Crystal record: Cu2CdSnTe4 (Ama2)

Cu2CdSnTe4 was modelled from Cu2CdSiTe4 (I-42m) by rearranging the Cu and Cd atoms into a pattern of space group Ama2, then replacing Si by Sn.

We optimised the atoms and lattice with plane-wave r2SCAN in VASP, keeping the symmetry. We then ran the hybrid HSE06 (VASP) on the result. For comparison we relaxed it with PBEsol (VASP).

Computing times, on virtual CPUs of a shared Intel Xeon server
Method | k-points | One run
r2SCAN (VASP) | 4×4×3 | not given
r2SCAN (GPAW) | 4×4×3 | 5.4 min on 8 CPUs
PBEsol (VASP) | 4×4×3 | not given
HSE06 (VASP) | 2×2×2 | not given
One run is the wall time to compute the 16-atom cell from scratch, at fixed geometry with those k-points, plus any analysis of its bands, orbitals and charges, which differs between methods.

Spin-orbit coupling is left out of the properties listed below, though the crystal holds Te.

The crystal is orthorhombic (Ama2). Its primitive cell in extended XYZ format, in Å:
16
Lattice="0 4.4145 6.2437 0 -4.4145 6.2437 8.7761 0 0" pbc="T T T"
Sn 0 -0.106 6.235
Sn 4.388 -4.308 6.235
Cu 2.194 -2.207 3.185
Cu 6.582 -2.207 3.185
Cu 0 -4.3 6.252
Cu 4.388 -0.114 6.252
Cd 6.582 -2.207 9.293
Cd 2.194 -2.207 9.293
Te 0 -2.364 4.543
Te 4.388 2.075 4.817
Te 2.058 -0.159 1.568
Te 6.446 0.159 7.812
Te 0 2.339 4.817
Te 4.388 -2.05 4.543
Te 2.33 0.159 7.812
Te 6.718 -0.159 1.568

Cd has 4 Te at 2.80 to 2.82 Å; Cu has 4 Te at 2.58 to 2.62 Å; Sn has 4 Te at 2.82 to 2.83 Å.

Property | r2SCAN | HSE06 | PBEsol
Band gap (eV) | 0.00 | 0.45 | 0.00
Formation energy (eV/atom) | −0.264 | n/a | −0.158
Volume per atom (Å³) | 30.24 | n/a | 29.44

It has no band gap in r2SCAN.

A sample of this composition has been made, with a cell that fits I-42m (quoted by Sarmadian et al., 2016).

At 0 K, the machine-learned potential SevenNet-l3i5 finds no imaginary vibration at the zone centre.